Relaxed structures: NbSbP2O10

Biaxial strain was applied to NbSbP2O10 in the (001) plane. Positive strain is tensile. The atoms and the rest of the lattice relaxed, so that the only stress is the imposed one.

NbSbP2O10 (P4mm), relaxed in r2SCAN+D3(BJ)-ATM:
{"group": "P4mm", "cell": {"a": 6.43, "c": 3.926}, "sites": [["Nb", "1a", 0, 0, 0.7277], ["O", "1a", 0, 0, 0.2752], ["O", "1b", 0.5, 0.5, 0.7108], ["O", "4e", 0, 0.3056, 0.7828], ["O", "4f", 0.1926, 0.5, 0.2344], ["P", "2c", 0, 0.5, 0.0034], ["Sb", "1b", 0.5, 0.5, 0.2108]]}

NbSbP2O10 (P4mm), -1.6% biaxial strain in the (001) plane, relaxed in r2SCAN:
{"group": "P4mm", "cell": {"a": 6.338, "c": 3.968}, "sites": [["Nb", "1a", 0, 0, 0.7146], ["O", "1a", 0, 0, 0.2685], ["O", "1b", 0.5, 0.5, 0.7161], ["O", "4e", 0, 0.3063, 0.7809], ["O", "4f", 0.1915, 0.5, 0.2382], ["P", "2c", 0, 0.5, 0.004], ["Sb", "1b", 0.5, 0.5, 0.2164]]}

NbSbP2O10 (P4mm), -1.6% biaxial strain in the (001) plane, relaxed in PBEsol:
{"group": "P4mm", "cell": {"a": 6.353, "c": 3.97}, "sites": [["Nb", "1a", 0, 0, 0.7156], ["O", "1a", 0, 0, 0.268], ["O", "1b", 0.5, 0.5, 0.7136], ["O", "4e", 0, 0.3055, 0.7794], ["O", "4f", 0.1908, 0.5, 0.2415], ["P", "2c", 0, 0.5, 0.0033], ["Sb", "1b", 0.5, 0.5, 0.2123]]}

NbSbP2O10 (P4mm), -0.8% biaxial strain in the (001) plane, relaxed in r2SCAN:
{"group": "P4mm", "cell": {"a": 6.39, "c": 3.951}, "sites": [["Nb", "1a", 0, 0, 0.7216], ["O", "1a", 0, 0, 0.2728], ["O", "1b", 0.5, 0.5, 0.713], ["O", "4e", 0, 0.3059, 0.7822], ["O", "4f", 0.1921, 0.5, 0.2359], ["P", "2c", 0, 0.5, 0.0037], ["Sb", "1b", 0.5, 0.5, 0.2131]]}

NbSbP2O10 (P4mm), -0.8% biaxial strain in the (001) plane, relaxed in PBEsol:
{"group": "P4mm", "cell": {"a": 6.404, "c": 3.953}, "sites": [["Nb", "1a", 0, 0, 0.7226], ["O", "1a", 0, 0, 0.2724], ["O", "1b", 0.5, 0.5, 0.7106], ["O", "4e", 0, 0.3051, 0.7808], ["O", "4f", 0.1914, 0.5, 0.2391], ["P", "2c", 0, 0.5, 0.0028], ["Sb", "1b", 0.5, 0.5, 0.2094]]}

NbSbP2O10 (P4mm), +0.8% biaxial strain in the (001) plane, relaxed in r2SCAN:
{"group": "P4mm", "cell": {"a": 6.493, "c": 3.92}, "sites": [["Nb", "1a", 0, 0, 0.7349], ["O", "1a", 0, 0, 0.281], ["O", "1b", 0.5, 0.5, 0.7068], ["O", "4e", 0, 0.3051, 0.7852], ["O", "4f", 0.1932, 0.5, 0.2311], ["P", "2c", 0, 0.5, 0.0028], ["Sb", "1b", 0.5, 0.5, 0.2066]]}

NbSbP2O10 (P4mm), +0.8% biaxial strain in the (001) plane, relaxed in PBEsol:
{"group": "P4mm", "cell": {"a": 6.508, "c": 3.923}, "sites": [["Nb", "1a", 0, 0, 0.7361], ["O", "1a", 0, 0, 0.2807], ["O", "1b", 0.5, 0.5, 0.7044], ["O", "4e", 0, 0.3042, 0.7839], ["O", "4f", 0.1925, 0.5, 0.234], ["P", "2c", 0, 0.5, 0.0018], ["Sb", "1b", 0.5, 0.5, 0.2036]]}

NbSbP2O10 (P4mm), +1.6% biaxial strain in the (001) plane, relaxed in r2SCAN:
{"group": "P4mm", "cell": {"a": 6.544, "c": 3.906}, "sites": [["Nb", "1a", 0, 0, 0.7412], ["O", "1a", 0, 0, 0.2851], ["O", "1b", 0.5, 0.5, 0.7036], ["O", "4e", 0, 0.3047, 0.7869], ["O", "4f", 0.1936, 0.5, 0.2286], ["P", "2c", 0, 0.5, 0.0024], ["Sb", "1b", 0.5, 0.5, 0.2035]]}

NbSbP2O10 (P4mm), +1.6% biaxial strain in the (001) plane, relaxed in PBEsol:
{"group": "P4mm", "cell": {"a": 6.559, "c": 3.909}, "sites": [["Nb", "1a", 0, 0, 0.7425], ["O", "1a", 0, 0, 0.2847], ["O", "1b", 0.5, 0.5, 0.7014], ["O", "4e", 0, 0.3037, 0.7857], ["O", "4f", 0.1929, 0.5, 0.2314], ["P", "2c", 0, 0.5, 0.0012], ["Sb", "1b", 0.5, 0.5, 0.2007]]}

NbSbP2O10 (P4mm), +1.6% biaxial strain in the (001) plane, relaxed in r2SCAN+D3(BJ)-ATM:
{"group": "P4mm", "cell": {"a": 6.533, "c": 3.897}, "sites": [["Nb", "1a", 0, 0, 0.7407], ["O", "1a", 0, 0, 0.2833], ["O", "1b", 0.5, 0.5, 0.7047], ["O", "4e", 0, 0.3048, 0.786], ["O", "4f", 0.1936, 0.5, 0.2295], ["P", "2c", 0, 0.5, 0.0025], ["Sb", "1b", 0.5, 0.5, 0.2046]]}

NbSbP2O10 (P4mm), +1.6% biaxial strain in the (001) plane, other dimensions held, relaxed in r2SCAN:
{"group": "P4mm", "cell": {"a": 6.544, "c": 3.935}, "sites": [["Nb", "1a", 0, 0, 0.7396], ["O", "1a", 0, 0, 0.2878], ["O", "1b", 0.5, 0.5, 0.7028], ["O", "4e", 0, 0.3047, 0.7881], ["O", "4f", 0.1934, 0.5, 0.2276], ["P", "2c", 0, 0.5, 0.0022], ["Sb", "1b", 0.5, 0.5, 0.2028]]}

NbSbP2O10 (P4mm), +1.6% biaxial strain in the (001) plane, other dimensions held, relaxed in PBEsol:
{"group": "P4mm", "cell": {"a": 6.559, "c": 3.937}, "sites": [["Nb", "1a", 0, 0, 0.7408], ["O", "1a", 0, 0, 0.2874], ["O", "1b", 0.5, 0.5, 0.7005], ["O", "4e", 0, 0.3037, 0.7869], ["O", "4f", 0.1928, 0.5, 0.2304], ["P", "2c", 0, 0.5, 0.0011], ["Sb", "1b", 0.5, 0.5, 0.1998]]}
